Relaxed structures from a DFT study of W on Sb's site in Sb2Te3 (R-3m)

They can include metastable forms and reference structures, such as a clean host or a free molecule. Learned potentials proposed many of the starting structures, and made any amorphous part.

A periodic cell (Sb19Te30W, charge +3), relaxed in r2SCAN+rVV10:
50
Lattice="10.7161 -3.7122 0 -4.2864 2.4748 -10.3073 0 14.8487 0" pbc="T T T"
Te 2.139 6.161 -10.273
Te -0.01 9.873 -10.275
Te 4.282 9.899 -10.298
Te 0.177 2.37 -10.15
Te -2.174 6.198 -10.248
Te 6.418 6.188 -10.235
Te 2.177 13.826 -10.158
Te 4.086 2.385 -10.101
W 2.124 1.242 -8.507
Sb 0.068 12.302 -8.383
Sb -2.176 16.136 -8.387
Sb 6.406 1.253 -8.299
Sb -0.067 4.986 -8.318
Sb 4.292 4.959 -8.297
Sb 2.17 8.62 -8.325
Sb 6.467 8.672 -8.31
Sb 4.278 12.316 -8.335
Sb -2.137 8.672 -8.239
Te 4.025 0.113 -6.869
Te 2.071 3.425 -6.868
Te 0.2 14.956 -6.915
Te -2.183 3.727 -6.615
Te 6.406 3.717 -6.593
Te 0.024 7.388 -6.594
Te 4.317 7.423 -6.616
Te 2.136 11.132 -6.632
Te -2.1 11.209 -6.602
Te 6.426 11.209 -6.63
Te 6.401 -1.207 -3.78
Te 4.291 2.48 -3.682
Te 8.583 2.463 -3.661
Te 6.464 6.175 -3.681
Te 0.004 9.857 -3.654
Te 4.3 9.899 -3.691
Te 8.62 9.932 -3.744
Te 2.172 13.602 -3.702
Te 0.059 2.511 -3.648
Te 2.156 6.175 -3.617
Sb 8.558 -2.477 -2.108
Sb 6.436 8.616 -2.064
Sb 2.106 1.227 -1.97
Sb 6.421 1.246 -2.045
Sb 0.032 12.363 -1.968
Sb 4.293 12.377 -2.028
Sb 4.293 4.929 -1.935
Sb 0.009 5.019 -1.933
Sb 8.572 4.964 -1.919
Sb 2.14 8.695 -1.944
Te 10.689 -3.693 -0.015
Te 2.146 11.172 -0.011

A periodic cell (Sb19Te30W, charge +1, atomic moments summing to 1.7 μB), relaxed in r2SCAN+rVV10:
50
Lattice="10.7161 -3.7122 0 -4.2864 2.4748 -10.3073 0 14.8487 0" pbc="T T T"
Te -2.159 6.199 -10.264
Te 2.145 6.162 -10.292
Te 6.426 6.189 -10.268
Te -0.001 9.881 -10.294
Te 0.147 2.379 -10.165
Te 4.121 2.396 -10.168
Te 2.153 13.802 -10.173
W 2.13 1.237 -8.516
Sb 4.297 12.335 -8.363
Sb -2.136 16.106 -8.362
Sb 6.374 1.236 -8.307
Sb 4.284 4.936 -8.275
Sb -0.071 4.954 -8.295
Sb 2.158 8.634 -8.325
Sb -2.131 8.676 -8.27
Sb 6.457 8.675 -8.311
Sb 0.038 12.347 -8.346
Te 4.04 0.099 -6.872
Te 2.095 3.447 -6.881
Te 0.185 14.947 -6.888
Te -2.188 3.72 -6.592
Te 6.41 3.718 -6.598
Te 0.001 7.405 -6.599
Te 4.282 7.437 -6.606
Te 2.139 11.148 -6.644
Te -2.131 11.201 -6.587
Te 6.404 11.185 -6.632
Te 6.436 -1.21 -3.757
Te 4.3 2.495 -3.664
Te 8.594 2.463 -3.658
Te 6.451 6.175 -3.671
Te 0.014 9.863 -3.665
Te 4.284 9.899 -3.703
Te 8.615 9.902 -3.74
Te 2.181 13.604 -3.701
Te 0.043 2.504 -3.634
Te 2.141 6.154 -3.615
Sb 6.438 8.645 -2.082
Sb 8.588 -2.473 -2.019
Sb 2.137 1.237 -2.003
Sb 6.434 1.249 -2.009
Sb 0.017 12.369 -1.993
Sb 4.307 12.384 -2.032
Sb 0.011 5.016 -1.931
Sb 4.286 4.955 -1.879
Sb 8.568 4.961 -1.922
Sb 2.135 8.676 -1.941
Te -0.007 0.021 -0.035
Te 8.572 7.423 -0.003
Te 2.136 11.157 -0.009

A periodic cell (Sb19Te30W, charge -1), relaxed in r2SCAN+rVV10:
50
Lattice="10.7161 -3.7122 0 -4.2864 2.4748 -10.3073 0 14.8487 0" pbc="T T T"
Te -2.159 6.208 -10.285
Te 6.42 6.194 -10.286
Te 0.193 2.371 -10.186
Te 2.132 13.809 -10.179
Te 4.103 2.381 -10.141
W 2.122 1.245 -8.495
Sb 6.417 1.221 -8.372
Sb 2.177 8.639 -8.359
Sb 6.469 8.696 -8.363
Sb -2.123 16.077 -8.396
Sb -0.048 4.957 -8.309
Sb -2.125 8.676 -8.312
Sb 0.007 12.321 -8.336
Sb 4.281 12.353 -8.338
Sb 4.303 4.961 -8.208
Te 4.026 0.169 -6.914
Te 2.099 3.381 -6.914
Te 0.219 14.97 -6.945
Te -2.182 3.715 -6.654
Te 6.422 11.202 -6.653
Te 6.425 3.718 -6.619
Te 0.003 7.404 -6.629
Te 4.288 7.452 -6.615
Te -2.13 11.211 -6.598
Te 2.136 11.155 -6.647
Te 6.482 -1.216 -3.737
Te 4.307 2.437 -3.677
Te 6.435 6.212 -3.658
Te 0.021 9.799 -3.701
Te 4.295 9.864 -3.707
Te 8.629 9.9 -3.743
Te 2.188 13.632 -3.712
Te 0.029 2.503 -3.611
Te 8.562 2.496 -3.646
Te 2.116 6.093 -3.609
Sb 6.431 8.697 -2.085
Sb 0.025 12.351 -2.054
Sb 4.342 12.357 -2.06
Sb 8.582 -2.461 -1.952
Sb 2.137 1.224 -2.024
Sb 6.402 1.272 -1.976
Sb 2.079 8.613 -1.951
Sb -0.06 4.975 -1.916
Sb 4.275 4.982 -1.861
Sb 8.527 4.975 -1.917
Te 0 14.834 -0.053
Te 6.441 3.688 0
Te 4.302 7.396 -0.018
Te 8.591 7.44 -0.009
Te 2.155 11.139 -0.04

A periodic cell (Sb19Te30W, charge -1, atomic moments summing to 1.9 μB), relaxed in r2SCAN+rVV10:
50
Lattice="10.7161 -3.7122 0 -4.2864 2.4748 -10.3073 0 14.8487 0" pbc="T T T"
Te -2.155 6.196 -10.273
Te 2.144 6.168 -10.291
Te 6.431 6.187 -10.278
Te 0.012 9.893 -10.299
Te 4.296 9.915 -10.302
Te 0.133 2.378 -10.204
Te 4.127 2.408 -10.172
Te 2.155 13.781 -10.218
W 2.121 1.227 -8.55
Sb 6.468 8.696 -8.351
Sb -2.136 16.093 -8.359
Sb 6.392 1.229 -8.312
Sb -0.001 4.92 -8.309
Sb 4.302 4.948 -8.307
Sb 2.175 8.642 -8.333
Sb -2.099 8.659 -8.295
Sb 0.023 12.359 -8.341
Sb 4.285 12.38 -8.348
Te 4.045 0.137 -6.858
Te 2.121 3.44 -6.882
Te 0.172 14.954 -6.894
Te -2.183 3.718 -6.614
Te 6.427 3.725 -6.633
Te 0.012 7.404 -6.619
Te 4.288 7.438 -6.639
Te -2.124 11.21 -6.616
Te 2.137 11.159 -6.644
Te 6.408 11.182 -6.643
Te 6.44 -1.227 -3.739
Te 6.451 6.18 -3.65
Te 4.289 9.861 -3.687
Te 8.613 9.918 -3.712
Te 2.172 13.613 -3.682
Te 0.039 2.484 -3.62
Te 4.308 2.502 -3.633
Te 8.587 2.476 -3.633
Te 2.126 6.143 -3.591
Te 0.018 9.859 -3.648
Sb 6.406 8.635 -2.056
Sb 8.554 -2.496 -1.975
Sb 6.419 1.245 -1.988
Sb 2.116 1.259 -1.98
Sb 0.002 12.384 -1.995
Sb 4.293 12.379 -2.027
Sb 4.259 4.949 -1.862
Sb -0.014 4.982 -1.93
Sb 8.563 4.97 -1.9
Sb 2.106 8.662 -1.921
Te -0.005 0.016 -0.034
Te 2.147 11.157 -0.021

A periodic cell (Sb19Te30W, atomic moments summing to 2.4 μB), relaxed in r2SCAN+rVV10:
50
Lattice="10.7161 -3.7122 0 -4.2864 2.4748 -10.3073 0 14.8487 0" pbc="T T T"
Te -2.158 6.199 -10.275
Te 2.14 6.169 -10.297
Te 6.428 6.186 -10.281
Te 0.004 9.886 -10.3
Te 0.134 2.387 -10.185
Te 4.13 2.398 -10.171
Te 2.156 13.777 -10.203
W 2.128 1.228 -8.538
Sb 4.291 12.371 -8.352
Sb -2.131 16.094 -8.355
Sb 6.384 1.229 -8.303
Sb -0.018 4.938 -8.301
Sb 4.282 4.936 -8.299
Sb 2.16 8.644 -8.331
Sb -2.118 8.662 -8.287
Sb 6.457 8.686 -8.32
Sb 0.03 12.361 -8.343
Te 4.055 0.115 -6.852
Te 2.109 3.458 -6.872
Te 0.172 14.946 -6.888
Te -2.174 3.714 -6.602
Te 6.413 3.721 -6.614
Te 0.005 7.416 -6.602
Te 4.274 7.435 -6.627
Te -2.132 11.199 -6.6
Te 2.141 11.157 -6.644
Te 6.412 11.176 -6.632
Te 6.433 -1.222 -3.75
Te 8.588 2.468 -3.653
Te 6.449 6.18 -3.664
Te 0.016 9.868 -3.658
Te 4.29 9.888 -3.691
Te 8.612 9.907 -3.72
Te 2.17 13.618 -3.689
Te 0.044 2.489 -3.63
Te 4.306 2.49 -3.647
Te 2.134 6.151 -3.621
Sb 6.428 8.646 -2.057
Sb 8.575 -2.478 -1.999
Sb 2.13 1.243 -1.981
Sb 6.427 1.241 -1.995
Sb 0.005 12.374 -1.984
Sb 4.295 12.387 -2.023
Sb 4.269 4.948 -1.883
Sb 0.005 5.003 -1.94
Sb 8.563 4.962 -1.919
Sb 2.124 8.672 -1.934
Te -0.003 0.016 -0.033
Te 8.576 7.428 -0.002
Te 2.144 11.153 -0.014

A periodic cell (Sb19Te30W, charge +2, atomic moments summing to 1 μB), relaxed in r2SCAN+rVV10:
50
Lattice="10.7161 -3.7122 0 -4.2864 2.4748 -10.3073 0 14.8487 0" pbc="T T T"
Te 2.138 6.177 -10.265
Te 6.428 6.196 -10.256
Te -0.006 9.883 -10.288
Te 4.28 9.901 -10.303
Te 0.162 2.388 -10.156
Te -2.177 6.211 -10.248
Te 2.155 13.813 -10.182
Te 4.096 2.405 -10.132
W 2.124 1.247 -8.506
Sb 4.274 12.33 -8.361
Sb 0.042 12.355 -8.356
Sb -2.168 16.128 -8.394
Sb 6.397 1.268 -8.317
Sb -0.057 4.983 -8.292
Sb 4.283 4.962 -8.258
Sb 2.161 8.644 -8.311
Sb 6.454 8.674 -8.306
Sb -2.132 8.696 -8.248
Te 4.027 0.114 -6.871
Te 0.187 14.972 -6.878
Te 2.081 3.454 -6.842
Te -2.193 3.729 -6.624
Te 6.404 3.721 -6.592
Te 0.014 7.414 -6.579
Te 4.295 7.463 -6.58
Te -2.126 11.227 -6.578
Te 2.136 11.165 -6.629
Te 6.421 11.213 -6.64
Te 6.419 -1.19 -3.758
Te 4.287 2.492 -3.661
Te 8.578 2.471 -3.654
Te 6.444 6.175 -3.666
Te 0.004 9.862 -3.667
Te 4.301 9.893 -3.703
Te 8.624 9.919 -3.749
Te 2.162 13.619 -3.71
Te 0.053 2.515 -3.647
Te 2.152 6.153 -3.624
Sb 8.567 -2.464 -2.061
Sb 6.447 8.639 -2.073
Sb 2.114 1.239 -1.989
Sb 6.421 1.258 -2.029
Sb 0.021 12.368 -1.986
Sb 4.294 12.368 -2.035
Sb 0.025 5.02 -1.931
Sb 4.297 4.963 -1.876
Sb 8.573 4.968 -1.922
Sb 2.133 8.672 -1.945
Te 10.692 -3.69 -0.017
Te 2.143 11.166 -0.016

A periodic cell (Sb37Te57W, charge +3), relaxed in r2SCAN+rVV10:
95
Lattice="-4.2864 9.8991 -10.3073 -15.0026 3.7122 0 -4.2864 12.3739 10.3073" pbc="T T T"
Te -4.288 9.897 -10.3
Sb -12.891 12.34 -8.338
Sb -8.581 12.333 -8.331
Sb -17.16 12.355 -8.332
Te -4.274 7.418 -6.65
Te -14.994 11.109 -6.659
Te -17.142 14.846 -6.652
Te -12.843 14.823 -6.662
Te -8.568 14.819 -6.66
Te -10.716 11.112 -6.643
Te -6.413 11.123 -6.646
Te -12.847 17.335 -3.709
Te -8.556 17.33 -3.654
Te -10.715 6.195 -3.629
Te -6.431 6.226 -3.615
Te -17.13 9.927 -3.634
Te -12.837 9.901 -3.617
Te -8.548 9.882 -3.621
Te -4.309 9.891 -3.642
Te -15.011 13.599 -3.63
Te -10.714 13.617 -3.619
Te -6.399 13.598 -3.631
Te -17.175 17.306 -3.627
Sb -4.279 4.911 -1.991
Sb -12.842 4.972 -1.963
Sb -6.439 8.656 -1.955
Sb -17.138 12.368 -1.993
Sb -8.61 12.415 -2.007
Sb -19.299 16.092 -1.968
Sb -14.98 16.112 -1.989
Sb -10.681 16.152 -1.957
Sb -12.825 19.838 -1.977
Sb -8.525 19.815 -1.966
Sb -8.582 4.953 -1.922
Sb -10.7 8.649 -1.919
Sb -14.967 8.676 -1.945
Sb -12.862 12.338 -1.898
Sb -6.393 16.114 -1.936
Sb -17.16 19.826 -1.927
Te -10.714 3.715 0.013
Te -6.418 3.725 0.026
Te -2.144 3.72 0.027
Te -12.854 7.423 0.01
Te -8.574 7.424 0.025
Te -15.003 11.137 0.001
Te -10.696 11.138 0.033
Te -12.846 14.841 0.034
Te -8.569 14.837 0.03
Te -19.294 18.559 -0.003
Te -15 18.573 0.021
Te -10.722 18.562 0.008
Te -21.442 22.272 0.006
Te -17.15 22.282 -0.003
Te -12.865 22.272 0.014
Te -4.304 7.666 0.185
Te -6.233 11 0.199
Te -17.323 14.743 0.153
W -4.297 9.892 1.803
Sb -17.191 9.836 1.945
Sb -14.964 13.664 1.938
Sb -17.086 17.351 1.935
Sb -6.458 6.124 1.965
Sb -15.016 6.153 1.961
Sb -10.752 6.17 1.961
Sb -12.9 9.903 1.953
Sb -8.627 9.883 1.988
Sb -10.73 13.619 1.995
Sb -6.481 13.609 1.959
Sb -12.834 17.341 1.98
Sb -8.596 17.323 1.968
Sb -19.302 21.014 1.959
Sb -14.982 21.042 1.978
Sb -10.717 21.032 1.978
Te -6.199 8.785 3.433
Te -17.393 12.522 3.358
Te -19.28 15.806 3.361
Te -15.053 8.68 3.614
Te -12.91 12.392 3.649
Te -6.434 16.047 3.632
Te -14.987 16.1 3.644
Te -17.149 19.752 3.638
Te -10.734 8.683 3.652
Te -8.584 12.379 3.661
Te -10.718 16.103 3.676
Te -12.851 19.806 3.667
Te -6.414 11.155 6.636
Te -15.001 11.143 6.687
Te -10.724 11.139 6.666
Te -17.163 14.856 6.657
Te -12.866 14.866 6.677
Te -8.58 14.89 6.683
Te -19.298 18.571 6.667
Sb -6.376 13.606 8.339
Sb -14.991 13.634 8.355
Sb -10.732 13.595 8.367

A periodic cell (Sb37Te57W, charge +1, atomic moments summing to 1.6 μB), relaxed in r2SCAN+rVV10:
95
Lattice="-4.2864 9.8991 -10.3073 -15.0026 3.7122 0 -4.2864 12.3739 10.3073" pbc="T T T"
Te -4.288 9.896 -10.299
Sb -17.16 12.358 -8.325
Sb -12.874 12.36 -8.335
Sb -8.586 12.353 -8.337
Te -4.289 7.414 -6.653
Te -15 11.132 -6.655
Te -10.713 11.124 -6.653
Te -6.427 11.127 -6.653
Te -17.149 14.843 -6.653
Te -12.857 14.838 -6.658
Te -8.569 14.832 -6.652
Te -12.858 17.316 -3.691
Te -10.709 6.185 -3.633
Te -6.422 6.201 -3.617
Te -17.139 9.9 -3.638
Te -12.837 9.894 -3.618
Te -8.548 9.882 -3.627
Te -4.313 9.902 -3.633
Te -15.001 13.594 -3.626
Te -10.701 13.602 -3.618
Te -6.407 13.61 -3.633
Te -17.183 17.306 -3.626
Te -8.556 17.315 -3.638
Sb -4.268 4.925 -1.974
Sb -12.847 4.955 -1.964
Sb -14.978 8.656 -1.953
Sb -17.14 12.359 -1.972
Sb -8.601 12.401 -2.008
Sb -19.298 16.098 -1.959
Sb -14.983 16.095 -1.98
Sb -12.856 19.82 -1.963
Sb -8.554 19.808 -1.962
Sb -8.564 4.949 -1.935
Sb -10.692 8.648 -1.932
Sb -6.42 8.659 -1.944
Sb -12.865 12.346 -1.908
Sb -10.684 16.119 -1.926
Sb -6.402 16.113 -1.934
Sb -17.148 19.813 -1.93
Te -10.716 3.708 0.016
Te -6.425 3.705 0.006
Te -2.142 3.706 0.008
Te -12.857 7.422 0.009
Te -8.57 7.413 0.022
Te -15.008 11.134 0.003
Te -10.703 11.137 0.022
Te -12.857 14.844 0.017
Te -8.581 14.838 0.01
Te -19.29 18.559 0.013
Te -15.007 18.568 0.003
Te -10.724 18.557 0.013
Te -21.44 22.271 0.016
Te -17.154 22.27 0.007
Te -12.867 22.263 0.01
Te -17.311 14.762 0.131
Te -4.295 7.614 0.157
Te -6.259 11.015 0.181
W -4.295 9.897 1.768
Sb -15.022 6.169 1.972
Sb -10.732 6.167 1.963
Sb -6.442 6.156 1.982
Sb -17.181 9.877 1.954
Sb -12.893 9.89 1.966
Sb -8.609 9.882 1.986
Sb -15.001 13.624 1.955
Sb -10.728 13.613 1.98
Sb -6.444 13.598 1.989
Sb -17.155 17.325 1.985
Sb -12.878 17.325 1.978
Sb -8.596 17.309 1.976
Sb -19.308 21.016 1.98
Sb -15.018 21.018 1.979
Sb -10.732 21.023 1.976
Te -6.221 8.772 3.445
Te -17.373 12.501 3.4
Te -19.295 15.829 3.423
Te -15.026 8.678 3.639
Te -10.726 8.666 3.647
Te -12.903 12.379 3.648
Te -8.584 12.373 3.657
Te -15.009 16.079 3.657
Te -10.73 16.096 3.665
Te -6.429 16.068 3.66
Te -17.161 19.788 3.671
Te -12.866 19.796 3.661
Te -15.011 11.143 6.683
Te -10.729 11.14 6.667
Te -6.423 11.153 6.669
Te -17.16 14.849 6.663
Te -12.869 14.851 6.673
Te -8.58 14.892 6.694
Te -19.292 18.551 6.673
Sb -14.999 13.623 8.347
Sb -10.731 13.614 8.373
Sb -6.399 13.61 8.373

A periodic cell (Sb37Te57W, atomic moments summing to 2.4 μB), relaxed in r2SCAN+rVV10:
95
Lattice="-4.2864 9.8991 -10.3073 -15.0026 3.7122 0 -4.2864 12.3739 10.3073" pbc="T T T"
Te -19.287 13.617 -10.295
Sb -17.153 12.367 -8.328
Sb -12.868 12.363 -8.339
Sb -8.576 12.364 -8.337
Te -14.994 11.138 -6.652
Te -10.708 11.134 -6.654
Te -12.85 14.844 -6.658
Te -17.142 14.85 -6.653
Te -4.285 7.418 -6.648
Te -6.427 11.135 -6.65
Te -8.568 14.841 -6.648
Te -12.856 17.318 -3.684
Te -10.711 6.19 -3.639
Te -6.418 6.2 -3.625
Te -17.144 9.909 -3.639
Te -12.849 9.904 -3.63
Te -8.556 9.902 -3.626
Te -4.294 9.909 -3.643
Te -15.01 13.605 -3.623
Te -10.686 13.6 -3.615
Te -6.423 13.618 -3.632
Te -17.161 17.314 -3.62
Te -8.562 17.329 -3.637
Sb -4.269 4.947 -1.967
Sb -12.851 4.958 -1.965
Sb -14.982 8.672 -1.951
Sb -17.14 12.376 -1.963
Sb -8.582 12.398 -1.981
Sb -14.987 16.094 -1.964
Sb -12.854 19.817 -1.963
Sb -8.56 19.808 -1.96
Sb -8.56 4.959 -1.947
Sb -10.696 8.664 -1.945
Sb -6.41 8.679 -1.94
Sb -12.854 12.365 -1.918
Sb -19.294 16.095 -1.949
Sb -10.695 16.108 -1.929
Sb -6.415 16.106 -1.939
Sb -17.147 19.81 -1.94
Te -10.714 3.714 0.009
Te -6.425 3.71 0.003
Te -2.138 3.71 0.004
Te -12.854 7.426 0.006
Te -8.57 7.424 0.012
Te -15.004 11.139 0.002
Te -10.711 11.14 0.008
Te -12.848 14.846 0.014
Te -8.58 14.845 0.011
Te -19.289 18.563 0.013
Te -15.001 18.572 0.008
Te -10.717 18.56 0.015
Te -21.431 22.275 0.016
Te -17.148 22.272 0.01
Te -12.863 22.265 0.01
Te -4.289 7.606 0.14
Te -6.276 11.037 0.149
Te -17.288 14.768 0.132
W -4.293 9.892 1.786
Sb -15.014 6.183 1.977
Sb -10.725 6.18 1.966
Sb -6.432 6.173 1.978
Sb -17.169 9.895 1.962
Sb -12.878 9.899 1.975
Sb -8.577 9.892 1.977
Sb -15.013 13.606 1.989
Sb -10.731 13.606 1.987
Sb -6.439 13.586 1.983
Sb -17.153 17.324 1.986
Sb -12.878 17.314 1.975
Sb -8.584 17.311 1.977
Sb -19.304 21.02 1.979
Sb -15.012 21.022 1.98
Sb -10.726 21.026 1.976
Te -17.351 12.49 3.419
Te -19.282 15.837 3.422
Te -6.229 8.763 3.459
Te -10.714 8.663 3.644
Te -15.014 8.683 3.652
Te -12.872 12.366 3.675
Te -8.576 12.371 3.668
Te -15.009 16.079 3.667
Te -10.723 16.091 3.663
Te -6.421 16.074 3.662
Te -17.155 19.794 3.673
Te -12.856 19.793 3.661
Te -15.01 11.143 6.681
Te -10.72 11.142 6.667
Te -6.424 11.155 6.674
Te -17.155 14.85 6.658
Te -12.864 14.852 6.669
Te -8.576 14.896 6.696
Te -19.291 18.559 6.67
Sb -15.004 13.625 8.346
Sb -10.725 13.617 8.366
Sb -6.404 13.625 8.372

A periodic cell (Sb37Te57W, charge +3), relaxed in r2SCAN+rVV10:
95
Lattice="-4.2864 9.8991 -10.3073 -15.0026 3.7122 0 -4.2864 12.3739 10.3073" pbc="T T T"
Te -4.287 9.902 -10.292
Sb -17.137 12.37 -8.299
Sb -12.869 12.359 -8.315
Sb -8.571 12.352 -8.308
Te -4.278 7.423 -6.612
Te -14.994 11.12 -6.611
Te -10.715 11.118 -6.609
Te -6.416 11.128 -6.606
Te -8.565 14.83 -6.615
Te -17.141 14.853 -6.612
Te -12.836 14.855 -6.628
Te -10.72 6.179 -3.66
Te -6.442 6.217 -3.654
Te -17.137 9.922 -3.666
Te -12.846 9.886 -3.654
Te -8.548 9.875 -3.656
Te -4.289 9.891 -3.69
Te -15.013 13.585 -3.668
Te -10.689 13.598 -3.654
Te -6.394 13.598 -3.665
Te -17.173 17.31 -3.666
Te -12.873 17.32 -3.669
Te -8.572 17.332 -3.689
Sb -12.864 4.945 -1.983
Sb -4.291 4.909 -2.006
Sb -6.443 8.65 -1.983
Sb -14.985 8.662 -1.956
Sb -17.157 12.371 -2.007
Sb -8.6 12.39 -2.013
Sb -19.302 16.082 -1.988
Sb -14.969 16.116 -2.02
Sb -10.677 16.123 -1.959
Sb -6.399 16.111 -1.951
Sb -12.844 19.844 -1.975
Sb -8.546 19.8 -1.987
Sb -8.6 4.944 -1.935
Sb -10.724 8.637 -1.941
Sb -12.882 12.345 -1.924
Sb -17.167 19.812 -1.949
Te -10.714 3.713 0.016
Te -6.422 3.722 0.032
Te -2.148 3.718 0.026
Te -12.854 7.421 0.009
Te -8.569 7.425 0.023
Te -14.997 11.135 0.005
Te -10.703 11.138 0.026
Te -12.868 14.843 0.021
Te -8.573 14.838 0.027
Te -19.298 18.56 -0.01
Te -15.011 18.554 0.007
Te -10.718 18.559 0.012
Te -21.439 22.278 0
Te -17.154 22.285 -0.004
Te -12.865 22.273 0.018
Te -4.285 7.65 0.189
Te -6.236 11.021 0.19
Te -17.346 14.729 0.184
W -4.285 9.897 1.795
Sb -6.428 6.146 1.968
Sb -15.005 6.165 1.984
Sb -10.724 6.184 1.977
Sb -17.168 9.851 1.98
Sb -12.88 9.914 1.967
Sb -8.607 9.917 1.986
Sb -14.974 13.65 1.973
Sb -10.722 13.635 1.992
Sb -6.465 13.611 1.979
Sb -17.094 17.337 1.967
Sb -12.832 17.346 1.989
Sb -8.577 17.338 1.977
Sb -19.292 21.02 1.976
Sb -14.978 21.043 1.983
Sb -10.705 21.045 1.997
Te -6.197 8.797 3.415
Te -17.39 12.512 3.405
Te -19.286 15.813 3.401
Te -15.03 8.679 3.667
Te -10.708 8.683 3.68
Te -12.898 12.402 3.675
Te -8.592 12.39 3.693
Te -14.998 16.099 3.679
Te -10.717 16.11 3.695
Te -6.426 16.059 3.669
Te -17.15 19.763 3.665
Te -12.856 19.809 3.691
Te -15.013 11.143 6.636
Te -10.722 11.146 6.637
Te -6.423 11.139 6.612
Te -17.169 14.845 6.606
Te -12.861 14.861 6.642
Te -8.573 14.878 6.649
Te -19.298 18.558 6.633
Sb -15.008 13.622 8.324
Sb -6.389 13.599 8.334
Sb -10.744 13.595 8.352

A periodic cell (Sb37Te57W, charge +1, atomic moments summing to 1.7 μB), relaxed in r2SCAN+rVV10:
95
Lattice="-4.2864 9.8991 -10.3073 -15.0026 3.7122 0 -4.2864 12.3739 10.3073" pbc="T T T"
Te -4.289 9.897 -10.297
Sb -17.146 12.366 -8.296
Sb -12.863 12.374 -8.306
Sb -8.58 12.362 -8.312
Te -4.292 7.419 -6.61
Te -15.003 11.132 -6.603
Te -10.717 11.123 -6.609
Te -6.433 11.131 -6.612
Te -17.152 14.848 -6.605
Te -8.568 14.844 -6.605
Te -12.853 14.86 -6.603
Te -10.713 6.18 -3.67
Te -6.43 6.201 -3.658
Te -17.141 9.903 -3.671
Te -12.847 9.891 -3.666
Te -8.555 9.884 -3.667
Te -4.289 9.896 -3.674
Te -14.996 13.594 -3.671
Te -10.692 13.597 -3.664
Te -6.405 13.602 -3.671
Te -17.167 17.309 -3.672
Te -12.87 17.31 -3.664
Te -8.577 17.326 -3.682
Sb -12.859 4.943 -1.988
Sb -8.578 4.945 -1.951
Sb -4.282 4.915 -2.006
Sb -14.99 8.645 -1.976
Sb -10.712 8.645 -1.956
Sb -6.427 8.656 -1.968
Sb -17.146 12.372 -1.976
Sb -8.601 12.389 -2.023
Sb -19.293 16.084 -1.974
Sb -14.968 16.101 -2.021
Sb -6.42 16.107 -1.964
Sb -17.155 19.81 -1.96
Sb -12.87 19.817 -1.972
Sb -8.569 19.801 -1.987
Sb -12.869 12.345 -1.932
Sb -10.685 16.099 -1.937
Te -10.716 3.709 0.019
Te -6.426 3.705 0.01
Te -2.144 3.705 0.006
Te -12.855 7.42 0.008
Te -8.572 7.418 0.023
Te -15 11.131 0.001
Te -10.706 11.137 0.018
Te -12.867 14.848 0.01
Te -8.581 14.839 0.013
Te -19.295 18.562 0.005
Te -15.008 18.556 -0.005
Te -10.722 18.554 0.012
Te -21.439 22.27 0.01
Te -17.157 22.273 0.006
Te -12.868 22.266 0.015
Te -4.287 7.609 0.153
Te -6.264 11.035 0.171
Te -17.324 14.751 0.155
W -4.299 9.896 1.801
Sb -15.012 6.18 1.995
Sb -10.722 6.178 1.993
Sb -6.424 6.178 1.997
Sb -17.169 9.884 1.988
Sb -12.874 9.9 1.992
Sb -8.586 9.897 2.006
Sb -15.003 13.626 1.981
Sb -10.726 13.616 1.994
Sb -6.441 13.602 2.002
Sb -17.146 17.32 1.991
Sb -12.867 17.326 1.994
Sb -8.585 17.317 1.991
Sb -19.301 21.019 2.002
Sb -15.013 21.02 1.993
Sb -10.722 21.034 1.999
Te -17.362 12.494 3.439
Te -19.293 15.848 3.448
Te -6.224 8.777 3.451
Te -15.018 8.678 3.691
Te -10.713 8.664 3.703
Te -12.898 12.381 3.688
Te -8.587 12.376 3.701
Te -15.016 16.084 3.693
Te -10.729 16.093 3.698
Te -6.429 16.066 3.701
Te -17.164 19.778 3.702
Te -12.869 19.798 3.693
Te -15.018 11.145 6.627
Te -10.725 11.141 6.629
Te -6.431 11.129 6.622
Te -17.159 14.845 6.612
Te -12.861 14.851 6.636
Te -8.575 14.869 6.647
Te -19.289 18.539 6.63
Sb -15.012 13.615 8.319
Sb -10.737 13.61 8.359
Sb -6.411 13.596 8.35
